Relaxed structures: Hf2N2Se

In Hf2N2Se, every Se atom was replaced by S or Te. Each began in the structure of Hf2N2Se, and the atoms and the lattice relaxed within its symmetry.

Hf2N2Se (Immm), relaxed in WC (SIESTA):
{"group": "Immm", "cell": {"a": 3.558, "b": 4.104, "c": 11.76}, "sites": [["Hf", "4i", 0, 0, 0.1776], ["N", "4j", 0, 0.5, 0.2246], ["Se", "2b", 0, 0.5, 0.5]]}

Hf2N2S (Immm), relaxed in WC (SIESTA):
{"group": "Immm", "cell": {"a": 3.485, "b": 4.121, "c": 11.334}, "sites": [["Hf", "4i", 0, 0, 0.1739], ["N", "4j", 0, 0.5, 0.2206], ["S", "2b", 0, 0.5, 0.5]]}

Hf2N2Te (Immm), unstable to distortion according to a learned potential, relaxed in r2SCAN (VASP):
{"group": "Immm", "cell": {"a": 3.685, "b": 4.103, "c": 12.564}, "sites": [["Hf", "4i", 0, 0, 0.1842], ["N", "4j", 0, 0.5, 0.2299], ["Te", "2b", 0, 0.5, 0.5]]}

Hf2N2Te (Immm), unstable to distortion according to a learned potential, relaxed in PBEsol (VASP):
{"group": "Immm", "cell": {"a": 3.665, "b": 4.093, "c": 12.456}, "sites": [["Hf", "4i", 0, 0, 0.1842], ["N", "4j", 0, 0.5, 0.2293], ["Te", "2b", 0, 0.5, 0.5]]}

Hf2N2Te (Immm), unstable to distortion according to a learned potential, relaxed in WC (SIESTA):
{"group": "Immm", "cell": {"a": 3.683, "b": 4.091, "c": 12.451}, "sites": [["Hf", "4i", 0, 0, 0.1839], ["N", "4j", 0, 0.5, 0.2299], ["Te", "2b", 0, 0.5, 0.5]]}

Hf2N2S (Immm), held on the lattice of Hf2N2Se, relaxed in r2SCAN (VASP):
{"group": "Immm", "cell": {"a": 3.564, "b": 4.106, "c": 11.847}, "sites": [["Hf", "4i", 0, 0, 0.1748], ["N", "4j", 0, 0.5, 0.2262], ["S", "2b", 0, 0.5, 0.5]]}

Hf2N2S (Immm), held on the lattice of Hf2N2Se, relaxed in PBEsol (VASP):
{"group": "Immm", "cell": {"a": 3.546, "b": 4.098, "c": 11.764}, "sites": [["Hf", "4i", 0, 0, 0.1746], ["N", "4j", 0, 0.5, 0.2257], ["S", "2b", 0, 0.5, 0.5]]}

Hf2N2S (Immm), held on the lattice of Hf2N2Se, relaxed in WC (SIESTA):
{"group": "Immm", "cell": {"a": 3.558, "b": 4.104, "c": 11.76}, "sites": [["Hf", "4i", 0, 0, 0.1743], ["N", "4j", 0, 0.5, 0.226], ["S", "2b", 0, 0.5, 0.5]]}
